Relaxed structures: IrAsTe

In IrAsTe, a fraction x of the As atoms was replaced by Sb. Every composition used one cell of 12 atoms with 4 of these sites, and the atoms and the lattice relaxed.

IrAsTe (Pmn21), relaxed in PBEsol (our DFT code):
{"group": "Pmn2_1", "cell": {"a": 3.93, "b": 5.021, "c": 6.177}, "sites": [["As", "2a", 0, 0.0287, 0.3639], ["Ir", "2a", 0, 0.2309, 0.9999], ["Te", "2a", 0, 0.4574, 0.6199]]}

IrAsTe (Pmn21), relaxed in mBEEF (VASP):
{"group": "Pmn2_1", "cell": {"a": 3.917, "b": 4.984, "c": 6.133}, "sites": [["As", "2a", 0, 0.029, 0.3647], ["Ir", "2a", 0, 0.2335, 0.9994], ["Te", "2a", 0, 0.4587, 0.6198]]}

IrAsTe (Pmn21), relaxed in HISS (our DFT code):
{"group": "Pmn2_1", "cell": {"a": 3.915, "b": 5.008, "c": 6.159}, "sites": [["As", "2a", 0, 0.0325, 0.3668], ["Ir", "2a", 0, 0.2328, 0.9993], ["Te", "2a", 0, 0.4541, 0.6177]]}

IrAsTe (Pmn21), relaxed in rev-vdW-DF2 (CP2K):
{"group": "Pmn2_1", "cell": {"a": 3.967, "b": 5.147, "c": 6.285}, "sites": [["As", "2a", 0, 0.0283, 0.3632], ["Ir", "2a", 0, 0.2277, 0.0006], ["Te", "2a", 0, 0.4558, 0.62]]}

Ir4SbAs3Te4 (Cm), relaxed in PBEsol (our DFT code):
{"group": "Cm", "cell": {"a": 10.172, "b": 7.924, "c": 7.993, "beta": 128.7}, "sites": [["As", "2a", 0.329, 0, 0.635], ["As", "4b", 0.0545, 0.2499, 0.1368], ["Ir", "2a", 0.111, 0.5, 0.9948], ["Ir", "2a", 0.1265, 0, 0.0139], ["Ir", "4b", 0.1301, 0.2453, 0.4974], ["Sb", "2a", 0.3356, 0.5, 0.6395], ["Te", "2a", 0.4147, 0.5, 0.3642], ["Te", "2a", 0.4222, 0, 0.3862], ["Te", "4b", 0.2122, 0.2488, 0.8815]]}

Ir4SbAs3Te4 (Cm), relaxed in r2SCAN (our DFT code):
{"group": "Cm", "cell": {"a": 10.269, "b": 7.944, "c": 8.054, "beta": 128.86}, "sites": [["As", "2a", 0.3298, 0, 0.6338], ["As", "4b", 0.053, 0.25, 0.136], ["Ir", "2a", 0.1117, 0.5, 0.9955], ["Ir", "2a", 0.1259, 0, 0.0133], ["Ir", "4b", 0.1306, 0.2455, 0.4978], ["Sb", "2a", 0.3355, 0.5, 0.6383], ["Te", "2a", 0.4148, 0.5, 0.366], ["Te", "2a", 0.4216, 0, 0.3863], ["Te", "4b", 0.213, 0.2486, 0.8821]]}

Ir4SbAs3Te4 (Cm), relaxed in HSE06 (our DFT code):
{"group": "Cm", "cell": {"a": 10.177, "b": 7.922, "c": 7.999, "beta": 128.76}, "sites": [["As", "2a", 0.3294, 0, 0.633], ["As", "4b", 0.0524, 0.25, 0.1351], ["Ir", "2a", 0.1124, 0.5, 0.9955], ["Ir", "2a", 0.1265, 0, 0.0134], ["Ir", "4b", 0.13, 0.2455, 0.498], ["Sb", "2a", 0.3353, 0.5, 0.6379], ["Te", "2a", 0.4149, 0.5, 0.3662], ["Te", "2a", 0.4217, 0, 0.3872], ["Te", "4b", 0.2138, 0.2486, 0.8828]]}

Ir2SbAsTe2 (Pm), relaxed in PBEsol (our DFT code):
{"group": "Pm", "cell": {"a": 5.153, "b": 3.995, "c": 6.296, "beta": 91.58}, "sites": [["As", "1b", 0.9732, 0.5, 0.8622], ["Ir", "1a", 0.2353, 0, 0.9915], ["Ir", "1b", 0.7565, 0.5, 0.5059], ["Sb", "1a", 0.0264, 0, 0.3614], ["Te", "1a", 0.4666, 0, 0.6291], ["Te", "1b", 0.5421, 0.5, 0.1175]]}

Ir2SbAsTe2 (Pm), relaxed in LDA (VASP):
{"group": "Pm", "cell": {"a": 5.138, "b": 3.98, "c": 6.277, "beta": 91.56}, "sites": [["As", "1a", 0.9729, 0, 0.8622], ["Ir", "1a", 0.7565, 0, 0.5058], ["Ir", "1b", 0.2354, 0.5, 0.9915], ["Sb", "1b", 0.0265, 0.5, 0.3612], ["Te", "1a", 0.5422, 0, 0.1176], ["Te", "1b", 0.4665, 0.5, 0.6293]]}

Ir2SbAsTe2 (Pm), relaxed in r2SCAN (our DFT code):
{"group": "Pm", "cell": {"a": 5.203, "b": 4.006, "c": 6.33, "beta": 91.47}, "sites": [["As", "1b", 0.9713, 0.5, 0.8628], ["Ir", "1a", 0.235, 0, 0.9917], ["Ir", "1b", 0.7578, 0.5, 0.5054], ["Sb", "1a", 0.028, 0, 0.3627], ["Te", "1a", 0.465, 0, 0.628], ["Te", "1b", 0.5429, 0.5, 0.117]]}

Ir2SbAsTe2 (Pm), relaxed in mBEEF (VASP):
{"group": "Pm", "cell": {"a": 5.115, "b": 3.981, "c": 6.249, "beta": 91.45}, "sites": [["As", "1b", 0.9731, 0.5, 0.8629], ["Ir", "1a", 0.2382, 0, 0.9916], ["Ir", "1b", 0.7545, 0.5, 0.5051], ["Sb", "1a", 0.0254, 0, 0.3616], ["Te", "1a", 0.4679, 0, 0.6288], ["Te", "1b", 0.5409, 0.5, 0.1176]]}

Ir2SbAsTe2 (Pm), relaxed in HISS (our DFT code):
{"group": "Pm", "cell": {"a": 5.137, "b": 3.982, "c": 6.276, "beta": 91.38}, "sites": [["As", "1b", 0.969, 0.5, 0.8652], ["Ir", "1a", 0.2368, 0, 0.9919], ["Ir", "1b", 0.756, 0.5, 0.5047], ["Sb", "1a", 0.029, 0, 0.3642], ["Te", "1a", 0.4637, 0, 0.6265], ["Te", "1b", 0.5455, 0.5, 0.1152]]}

Ir2SbAsTe2 (Pm), relaxed in HSE06 (our DFT code):
{"group": "Pm", "cell": {"a": 5.154, "b": 3.995, "c": 6.294, "beta": 91.45}, "sites": [["As", "1b", 0.9708, 0.5, 0.864], ["Ir", "1a", 0.2363, 0, 0.9917], ["Ir", "1b", 0.7562, 0.5, 0.5051], ["Sb", "1a", 0.0279, 0, 0.3632], ["Te", "1a", 0.4649, 0, 0.6275], ["Te", "1b", 0.5439, 0.5, 0.1161]]}

Ir2SbAsTe2 (Pm), relaxed in rev-vdW-DF2 (CP2K):
{"group": "Pm", "cell": {"a": 5.29, "b": 4.036, "c": 6.412, "beta": 91.62}, "sites": [["As", "1b", 0.9742, 0.5, 0.8606], ["Ir", "1a", 0.2316, 0, 0.9913], ["Ir", "1b", 0.7591, 0.5, 0.5071], ["Sb", "1a", 0.0272, 0, 0.3615], ["Te", "1a", 0.4652, 0, 0.6295], ["Te", "1b", 0.5427, 0.5, 0.1177]]}

Ir4Sb3AsTe4 (Cm), relaxed in r2SCAN (our DFT code):
{"group": "Cm", "cell": {"a": 10.525, "b": 8.074, "c": 8.223, "beta": 129.07}, "sites": [["As", "2a", 0.3063, 0.5, 0.136], ["Ir", "2a", 0.3757, 0.5, 0.4897], ["Ir", "2a", 0.3785, 0, 0.5079], ["Ir", "4b", 0.3733, 0.2546, 0.0057], ["Sb", "2a", 0.3039, 0, 0.1389], ["Sb", "4b", 0.0823, 0.2501, 0.6376], ["Te", "2a", 0.4538, 0.5, 0.87], ["Te", "2a", 0.4655, 0, 0.888], ["Te", "4b", 0.1688, 0.2492, 0.3739]]}

Ir4Sb3AsTe4 (Cm), relaxed in HSE06 (our DFT code):
{"group": "Cm", "cell": {"a": 10.427, "b": 8.05, "c": 8.164, "beta": 128.97}, "sites": [["As", "2a", 0.3054, 0.5, 0.1347], ["Ir", "2a", 0.3748, 0.5, 0.4899], ["Ir", "2a", 0.3779, 0, 0.508], ["Ir", "4b", 0.374, 0.2546, 0.0057], ["Sb", "2a", 0.3036, 0, 0.1383], ["Sb", "4b", 0.082, 0.25, 0.637], ["Te", "2a", 0.4541, 0.5, 0.8703], ["Te", "2a", 0.4666, 0, 0.8891], ["Te", "4b", 0.1689, 0.2491, 0.3745]]}

IrSbTe (Pmn21), relaxed in PBEsol (our DFT code):
{"group": "Pmn2_1", "cell": {"a": 4.058, "b": 5.269, "c": 6.398}, "sites": [["Ir", "2a", 0, 0.2488, 0.9972], ["Sb", "2a", 0, 0.0248, 0.3613], ["Te", "2a", 0, 0.4643, 0.6253]]}

IrSbTe (Pmn21), relaxed in HISS (our DFT code):
{"group": "Pmn2_1", "cell": {"a": 4.043, "b": 5.256, "c": 6.38}, "sites": [["Ir", "2a", 0, 0.2486, 0.9971], ["Sb", "2a", 0, 0.0274, 0.3637], ["Te", "2a", 0, 0.4614, 0.623]]}

IrSbTe (Pmn21), relaxed in HSE06 (our DFT code):
{"group": "Pmn2_1", "cell": {"a": 4.057, "b": 5.273, "c": 6.398}, "sites": [["Ir", "2a", 0, 0.2485, 0.9972], ["Sb", "2a", 0, 0.0263, 0.3627], ["Te", "2a", 0, 0.4626, 0.6239]]}
